Relaxed structures: Mg4Sc3Ag

In Mg4Sc3Ag, one Sc atom in 12 (14-fold site) was replaced by Ti, Cd or Hf. All runs used one cell of 32 atoms, in which the atoms and the lattice relaxed.

Mg4Sc3Ag (P4/mmm), relaxed in r2SCAN:
{"group": "P4/mmm", "cell": {"a": 3.507, "c": 14.262}, "sites": [["Ag", "1b", 0, 0, 0.5], ["Mg", "2h", 0.5, 0.5, 0.1281], ["Mg", "2h", 0.5, 0.5, 0.3931], ["Sc", "1a", 0, 0, 0], ["Sc", "2g", 0, 0, 0.2545]]}

Mg4Sc3Ag (P4/mmm), relaxed in PBEsol:
{"group": "P4/mmm", "cell": {"a": 3.48, "c": 14.093}, "sites": [["Ag", "1b", 0, 0, 0.5], ["Mg", "2h", 0.5, 0.5, 0.1281], ["Mg", "2h", 0.5, 0.5, 0.3924], ["Sc", "1a", 0, 0, 0], ["Sc", "2g", 0, 0, 0.2542]]}

Mg4Sc3Ag (P4/mmm), relaxed in r2SCAN+D3(BJ)-ATM:
{"group": "P4/mmm", "cell": {"a": 3.488, "c": 14.169}, "sites": [["Ag", "1b", 0, 0, 0.5], ["Mg", "2h", 0.5, 0.5, 0.1281], ["Mg", "2h", 0.5, 0.5, 0.393], ["Sc", "1a", 0, 0, 0], ["Sc", "2g", 0, 0, 0.2546]]}

Mg4Sc3Ag (P4/mmm), relaxed in HSE06:
{"group": "P4/mmm", "cell": {"a": 3.529, "c": 14.164}, "sites": [["Ag", "1b", 0, 0, 0.5], ["Mg", "2h", 0.5, 0.5, 0.1272], ["Mg", "2h", 0.5, 0.5, 0.3912], ["Sc", "1a", 0, 0, 0], ["Sc", "2g", 0, 0, 0.2521]]}

Mg4Sc3Ag (P4/mmm), relaxed in HISS:
{"group": "P4/mmm", "cell": {"a": 3.519, "c": 14.316}, "sites": [["Ag", "1b", 0, 0, 0.5], ["Mg", "2h", 0.5, 0.5, 0.1273], ["Mg", "2h", 0.5, 0.5, 0.3918], ["Sc", "1a", 0, 0, 0], ["Sc", "2g", 0, 0, 0.2528]]}

Ti substituting for Sc (14-fold site) in Mg4Sc3Ag (P4/mmm), 1 in 12, spin-polarized, relaxed in r2SCAN (doubtful: the cells may be in different spin or electronic states, so their differences needn't come from the stated change):
{"group": "I4mm", "cell": {"a": 6.89, "c": 29.28}, "sites": [["Ag", "2a", 0, 0, 0.2553], ["Ag", "2a", 0, 0, 0.7422], ["Ag", "4b", 0, 0.5, 0.249], ["Mg", "8c", 0.2387, 0.2387, 0.1963], ["Mg", "8c", 0.2399, 0.2399, 0.8016], ["Mg", "8c", 0.2436, 0.2436, 0.4359], ["Mg", "8c", 0.2444, 0.2444, 0.0664], ["Sc", "2a", 0, 0, 0.3662], ["Sc", "2a", 0, 0, 0.5051], ["Sc", "2a", 0, 0, 0.6295], ["Sc", "2a", 0, 0, 0.8741], ["Sc", "2a", 0, 0, 0.9989], ["Sc", "4b", 0, 0.5, 0.0015], ["Sc", "4b", 0, 0.5, 0.1293], ["Sc", "4b", 0, 0.5, 0.3702], ["Ti", "2a", 0, 0, 0.128]]}

Ti substituting for Sc (14-fold site) in Mg4Sc3Ag (P4/mmm), 1 in 12, spin-polarized, relaxed in PBEsol:
{"group": "I4mm", "cell": {"a": 6.902, "c": 28.326}, "sites": [["Ag", "2a", 0, 0, 0.2564], ["Ag", "2a", 0, 0, 0.7407], ["Ag", "4b", 0, 0.5, 0.2487], ["Mg", "8c", 0.2357, 0.2357, 0.1948], ["Mg", "8c", 0.2386, 0.2386, 0.8024], ["Mg", "8c", 0.2438, 0.2438, 0.4367], ["Mg", "8c", 0.2457, 0.2457, 0.0662], ["Sc", "2a", 0, 0, 0.3675], ["Sc", "2a", 0, 0, 0.505], ["Sc", "2a", 0, 0, 0.6291], ["Sc", "2a", 0, 0, 0.8764], ["Sc", "2a", 0, 0, 0.9997], ["Sc", "4b", 0, 0.5, 0.0014], ["Sc", "4b", 0, 0.5, 0.1278], ["Sc", "4b", 0, 0.5, 0.3722], ["Ti", "2a", 0, 0, 0.1248]]}

Ti substituting for Sc (14-fold site) in Mg4Sc3Ag (P4/mmm), 1 in 12, spin-polarized, relaxed in r2SCAN+D3(BJ)-ATM (doubtful: the cells may be in different spin or electronic states, so their differences needn't come from the stated change):
{"group": "I4mm", "cell": {"a": 6.857, "c": 29.06}, "sites": [["Ag", "2a", 0, 0, 0.255], ["Ag", "2a", 0, 0, 0.7424], ["Ag", "4b", 0, 0.5, 0.249], ["Mg", "8c", 0.2389, 0.2389, 0.1962], ["Mg", "8c", 0.2402, 0.2402, 0.8017], ["Mg", "8c", 0.2438, 0.2438, 0.4359], ["Mg", "8c", 0.2446, 0.2446, 0.0664], ["Sc", "2a", 0, 0, 0.3664], ["Sc", "2a", 0, 0, 0.505], ["Sc", "2a", 0, 0, 0.6295], ["Sc", "2a", 0, 0, 0.8741], ["Sc", "2a", 0, 0, 0.999], ["Sc", "4b", 0, 0.5, 0.0015], ["Sc", "4b", 0, 0.5, 0.1292], ["Sc", "4b", 0, 0.5, 0.3703], ["Ti", "2a", 0, 0, 0.1279]]}

Ti substituting for Sc (14-fold site) in Mg4Sc3Ag (P4/mmm), 1 in 12, spin-polarized, relaxed in HSE06 (doubtful):
{"group": "I4mm", "cell": {"a": 6.904, "c": 29.323}, "sites": [["Ag", "2a", 0, 0, 0.2552], ["Ag", "2a", 0, 0, 0.7428], ["Ag", "4b", 0, 0.5, 0.2493], ["Mg", "8c", 0.2397, 0.2397, 0.196], ["Mg", "8c", 0.2407, 0.2407, 0.8024], ["Mg", "8c", 0.2433, 0.2433, 0.0657], ["Mg", "8c", 0.2434, 0.2434, 0.4361], ["Sc", "2a", 0, 0, 0.3668], ["Sc", "2a", 0, 0, 0.5057], ["Sc", "2a", 0, 0, 0.628], ["Sc", "2a", 0, 0, 0.8746], ["Sc", "2a", 0, 0, 0.9981], ["Sc", "4b", 0, 0.5, 0.0015], ["Sc", "4b", 0, 0.5, 0.1286], ["Sc", "4b", 0, 0.5, 0.3708], ["Ti", "2a", 0, 0, 0.1281]]}

Ti substituting for Sc (14-fold site) in Mg4Sc3Ag (P4/mmm), 1 in 12, spin-polarized, relaxed in HISS (doubtful):
{"group": "I4mm", "cell": {"a": 6.876, "c": 29.779}, "sites": [["Ag", "2a", 0, 0, 0.2546], ["Ag", "2a", 0, 0, 0.7446], ["Ag", "4b", 0, 0.5, 0.2493], ["Mg", "8c", 0.2421, 0.2421, 0.0654], ["Mg", "8c", 0.2422, 0.2422, 0.1968], ["Mg", "8c", 0.2423, 0.2423, 0.8023], ["Mg", "8c", 0.2429, 0.2429, 0.4357], ["Sc", "2a", 0, 0, 0.3668], ["Sc", "2a", 0, 0, 0.5053], ["Sc", "2a", 0, 0, 0.6282], ["Sc", "2a", 0, 0, 0.8739], ["Sc", "2a", 0, 0, 0.9962], ["Sc", "4b", 0, 0.5, 0.0009], ["Sc", "4b", 0, 0.5, 0.1295], ["Sc", "4b", 0, 0.5, 0.3702], ["Ti", "2a", 0, 0, 0.1301]]}

Cd substituting for Sc (14-fold site) in Mg4Sc3Ag (P4/mmm), 1 in 12, relaxed in r2SCAN:
{"group": "I4mm", "cell": {"a": 6.984, "c": 28.555}, "sites": [["Ag", "2a", 0, 0, 0.2547], ["Ag", "2a", 0, 0, 0.7467], ["Ag", "4b", 0, 0.5, 0.2476], ["Cd", "2a", 0, 0, 0.1289], ["Mg", "8c", 0.2442, 0.2442, 0.1956], ["Mg", "8c", 0.2447, 0.2447, 0.8027], ["Mg", "8c", 0.245, 0.245, 0.0657], ["Mg", "8c", 0.2462, 0.2462, 0.4358], ["Sc", "2a", 0, 0, 0.3715], ["Sc", "2a", 0, 0, 0.5021], ["Sc", "2a", 0, 0, 0.6289], ["Sc", "2a", 0, 0, 0.8741], ["Sc", "2a", 0, 0, 0.9976], ["Sc", "4b", 0, 0.5, 0.1286], ["Sc", "4b", 0, 0.5, 0.3729], ["Sc", "4b", 0, 0.5, 0.4989]]}

Cd substituting for Sc (14-fold site) in Mg4Sc3Ag (P4/mmm), 1 in 12, relaxed in PBEsol:
{"group": "I4mm", "cell": {"a": 6.926, "c": 28.283}, "sites": [["Ag", "2a", 0, 0, 0.2551], ["Ag", "2a", 0, 0, 0.7459], ["Ag", "4b", 0, 0.5, 0.2479], ["Cd", "2a", 0, 0, 0.1289], ["Mg", "8c", 0.2434, 0.2434, 0.1955], ["Mg", "8c", 0.2436, 0.2436, 0.803], ["Mg", "8c", 0.2452, 0.2452, 0.0655], ["Mg", "8c", 0.2456, 0.2456, 0.4357], ["Sc", "2a", 0, 0, 0.3712], ["Sc", "2a", 0, 0, 0.5021], ["Sc", "2a", 0, 0, 0.6291], ["Sc", "2a", 0, 0, 0.8746], ["Sc", "2a", 0, 0, 0.9973], ["Sc", "4b", 0, 0.5, 0.1286], ["Sc", "4b", 0, 0.5, 0.373], ["Sc", "4b", 0, 0.5, 0.4987]]}

Cd substituting for Sc (14-fold site) in Mg4Sc3Ag (P4/mmm), 1 in 12, relaxed in r2SCAN+D3(BJ)-ATM:
{"group": "I4mm", "cell": {"a": 6.946, "c": 28.374}, "sites": [["Ag", "2a", 0, 0, 0.2544], ["Ag", "2a", 0, 0, 0.7468], ["Ag", "4b", 0, 0.5, 0.2478], ["Cd", "2a", 0, 0, 0.129], ["Mg", "8c", 0.2443, 0.2443, 0.1956], ["Mg", "8c", 0.2448, 0.2448, 0.8028], ["Mg", "8c", 0.2449, 0.2449, 0.0658], ["Mg", "8c", 0.2463, 0.2463, 0.4357], ["Sc", "2a", 0, 0, 0.3715], ["Sc", "2a", 0, 0, 0.5021], ["Sc", "2a", 0, 0, 0.6289], ["Sc", "2a", 0, 0, 0.874], ["Sc", "2a", 0, 0, 0.9977], ["Sc", "4b", 0, 0.5, 0.1286], ["Sc", "4b", 0, 0.5, 0.3728], ["Sc", "4b", 0, 0.5, 0.4989]]}

Cd substituting for Sc (14-fold site) in Mg4Sc3Ag (P4/mmm), 1 in 12, relaxed in HSE06:
{"group": "I4mm", "cell": {"a": 7.02, "c": 28.474}, "sites": [["Ag", "2a", 0, 0, 0.253], ["Ag", "2a", 0, 0, 0.7492], ["Ag", "4b", 0, 0.5, 0.2478], ["Cd", "2a", 0, 0, 0.1288], ["Mg", "8c", 0.2462, 0.2462, 0.065], ["Mg", "8c", 0.2473, 0.2473, 0.8038], ["Mg", "8c", 0.2476, 0.2476, 0.4359], ["Mg", "8c", 0.2477, 0.2477, 0.1952], ["Sc", "2a", 0, 0, 0.3735], ["Sc", "2a", 0, 0, 0.5007], ["Sc", "2a", 0, 0, 0.6274], ["Sc", "2a", 0, 0, 0.8743], ["Sc", "2a", 0, 0, 0.9969], ["Sc", "4b", 0, 0.5, 0.1282], ["Sc", "4b", 0, 0.5, 0.3741], ["Sc", "4b", 0, 0.5, 0.4984]]}

Cd substituting for Sc (14-fold site) in Mg4Sc3Ag (P4/mmm), 1 in 12, relaxed in HISS:
{"group": "I4mm", "cell": {"a": 7.016, "c": 28.623}, "sites": [["Ag", "2a", 0, 0, 0.2528], ["Ag", "2a", 0, 0, 0.7492], ["Ag", "4b", 0, 0.5, 0.2477], ["Cd", "2a", 0, 0, 0.1286], ["Mg", "8c", 0.2462, 0.2462, 0.0652], ["Mg", "8c", 0.2472, 0.2472, 0.8035], ["Mg", "8c", 0.2475, 0.2475, 0.436], ["Mg", "8c", 0.2477, 0.2477, 0.1951], ["Sc", "2a", 0, 0, 0.3731], ["Sc", "2a", 0, 0, 0.5012], ["Sc", "2a", 0, 0, 0.6275], ["Sc", "2a", 0, 0, 0.8742], ["Sc", "2a", 0, 0, 0.9973], ["Sc", "4b", 0, 0.5, 0.1282], ["Sc", "4b", 0, 0.5, 0.3738], ["Sc", "4b", 0, 0.5, 0.4989]]}

Hf substituting for Sc (14-fold site) in Mg4Sc3Ag (P4/mmm), 1 in 12, relaxed in r2SCAN:
{"group": "I4mm", "cell": {"a": 6.982, "c": 28.586}, "sites": [["Ag", "2a", 0, 0, 0.2545], ["Ag", "2a", 0, 0, 0.7433], ["Ag", "4b", 0, 0.5, 0.2498], ["Hf", "2a", 0, 0, 0.1245], ["Mg", "8c", 0.2401, 0.2401, 0.1957], ["Mg", "8c", 0.2419, 0.2419, 0.8027], ["Mg", "8c", 0.2468, 0.2468, 0.4366], ["Mg", "8c", 0.2488, 0.2488, 0.5649], ["Sc", "2a", 0, 0, 0.0011], ["Sc", "2a", 0, 0, 0.3692], ["Sc", "2a", 0, 0, 0.5024], ["Sc", "2a", 0, 0, 0.629], ["Sc", "2a", 0, 0, 0.8754], ["Sc", "4b", 0, 0.5, 0.0009], ["Sc", "4b", 0, 0.5, 0.1273], ["Sc", "4b", 0, 0.5, 0.3724]]}

Hf substituting for Sc (14-fold site) in Mg4Sc3Ag (P4/mmm), 1 in 12, relaxed in PBEsol:
{"group": "I4mm", "cell": {"a": 6.93, "c": 28.249}, "sites": [["Ag", "2a", 0, 0, 0.2549], ["Ag", "2a", 0, 0, 0.7434], ["Ag", "4b", 0, 0.5, 0.2498], ["Hf", "2a", 0, 0, 0.124], ["Mg", "8c", 0.2401, 0.2401, 0.1956], ["Mg", "8c", 0.2417, 0.2417, 0.8031], ["Mg", "8c", 0.2472, 0.2472, 0.4365], ["Mg", "8c", 0.248, 0.248, 0.5647], ["Sc", "2a", 0, 0, 0.0014], ["Sc", "2a", 0, 0, 0.3693], ["Sc", "2a", 0, 0, 0.502], ["Sc", "2a", 0, 0, 0.6291], ["Sc", "2a", 0, 0, 0.8755], ["Sc", "4b", 0, 0.5, 0.0008], ["Sc", "4b", 0, 0.5, 0.1271], ["Sc", "4b", 0, 0.5, 0.3726]]}

Hf substituting for Sc (14-fold site) in Mg4Sc3Ag (P4/mmm), 1 in 12, relaxed in r2SCAN+D3(BJ)-ATM:
{"group": "I4mm", "cell": {"a": 6.946, "c": 28.399}, "sites": [["Ag", "2a", 0, 0, 0.2541], ["Ag", "2a", 0, 0, 0.7438], ["Ag", "4b", 0, 0.5, 0.2498], ["Hf", "2a", 0, 0, 0.1246], ["Mg", "8c", 0.2406, 0.2406, 0.1957], ["Mg", "8c", 0.2423, 0.2423, 0.8028], ["Mg", "8c", 0.247, 0.247, 0.4365], ["Mg", "8c", 0.2487, 0.2487, 0.5649], ["Sc", "2a", 0, 0, 0.0011], ["Sc", "2a", 0, 0, 0.3694], ["Sc", "2a", 0, 0, 0.5022], ["Sc", "2a", 0, 0, 0.6289], ["Sc", "2a", 0, 0, 0.8752], ["Sc", "4b", 0, 0.5, 0.0009], ["Sc", "4b", 0, 0.5, 0.1273], ["Sc", "4b", 0, 0.5, 0.3724]]}

Hf substituting for Sc (14-fold site) in Mg4Sc3Ag (P4/mmm), 1 in 12, relaxed in HSE06:
{"group": "I4mm", "cell": {"a": 7.022, "c": 28.429}, "sites": [["Ag", "2a", 0, 0, 0.254], ["Ag", "2a", 0, 0, 0.7435], ["Ag", "4b", 0, 0.5, 0.25], ["Hf", "2a", 0, 0, 0.1237], ["Mg", "8c", 0.2407, 0.2407, 0.1948], ["Mg", "8c", 0.2426, 0.2426, 0.8035], ["Mg", "8c", 0.2467, 0.2467, 0.4371], ["Mg", "8c", 0.2491, 0.2491, 0.5646], ["Sc", "2a", 0, 0, 0.001], ["Sc", "2a", 0, 0, 0.3704], ["Sc", "2a", 0, 0, 0.5027], ["Sc", "2a", 0, 0, 0.6275], ["Sc", "2a", 0, 0, 0.8763], ["Sc", "4b", 0, 0.5, 0.0009], ["Sc", "4b", 0, 0.5, 0.1262], ["Sc", "4b", 0, 0.5, 0.3736]]}

Hf substituting for Sc (14-fold site) in Mg4Sc3Ag (P4/mmm), 1 in 12, relaxed in HISS:
{"group": "I4mm", "cell": {"a": 7.024, "c": 28.513}, "sites": [["Ag", "2a", 0, 0, 0.2531], ["Ag", "2a", 0, 0, 0.744], ["Ag", "4b", 0, 0.5, 0.25], ["Hf", "2a", 0, 0, 0.1241], ["Mg", "8c", 0.2414, 0.2414, 0.1947], ["Mg", "8c", 0.2435, 0.2435, 0.8034], ["Mg", "8c", 0.2467, 0.2467, 0.4372], ["Mg", "8c", 0.2498, 0.2498, 0.5647], ["Sc", "2a", 0, 0, 0.0009], ["Sc", "2a", 0, 0, 0.3707], ["Sc", "2a", 0, 0, 0.5029], ["Sc", "2a", 0, 0, 0.6272], ["Sc", "2a", 0, 0, 0.8761], ["Sc", "4b", 0, 0.5, 0.0009], ["Sc", "4b", 0, 0.5, 0.1261], ["Sc", "4b", 0, 0.5, 0.3736]]}
